Relaxed structures: Pt2STe

Films of Pt2STe with (010) faces were cut to different thicknesses. Each has the bulk's composition, and bare surfaces. Indices refer to the conventional cell of the ordered crystal (P21/m). The in-plane lattice was held at the bulk's, and all atoms relaxed.

The (010) surface of Pt2STe (P21/m), 3.8 Å film, relaxed in PBEsol (VASP):
8
Lattice="6.7841 0.051 0 -1.5792 6.3624 0 0 0 14.8833" pbc="T T F"
S 1.995 2.875 6.548
Te 4.712 0.37 6.607
Pt 0.147 3.952 6.97
Pt 0.496 1.256 7.11
Pt 4.709 5.158 7.773
Pt 5.058 2.461 7.914
S 3.21 3.539 8.336
Te 0.493 6.044 8.276

The (010) surface of Pt2STe (P21/m), 5.7 Å film, relaxed in PBEsol (VASP):
12
Lattice="6.7841 0.051 0 -1.5792 6.3624 0 0 0 16.7667" pbc="T T F"
S 1.119 1.49 6.164
Te 4.778 1.282 6.297
Pt -0.38 3.117 6.892
Pt 5.091 6.029 6.956
Pt 1.61 1.651 8.383
Pt 4.072 2.652 8.383
S 3.641 4.861 8.383
Te 0.518 5.137 8.383
Pt 5.091 6.029 9.811
Pt -0.38 3.117 9.875
Te 4.778 1.282 10.47
S 1.119 1.49 10.603

The (010) surface of Pt2STe (P21/m), 7.5 Å film, relaxed in PBEsol (VASP):
16
Lattice="6.7841 0.051 0 -1.5792 6.3624 0 0 0 18.65" pbc="T T F"
Te 4.736 0.959 6.387
Pt -0.306 3.062 6.424
S 1.098 1.29 6.632
Pt 5.139 5.703 7.045
Te 0.835 4.947 7.825
S 3.858 4.005 8.001
Pt 5.331 2.343 8.599
Pt 0.885 1.016 8.917
Pt 4.32 5.397 9.733
Pt -0.126 4.071 10.051
S 1.347 2.408 10.649
Te 4.37 1.467 10.825
Pt 0.066 0.71 11.605
S 4.107 5.123 12.018
Pt 5.51 3.351 12.226
Te 0.469 5.454 12.263
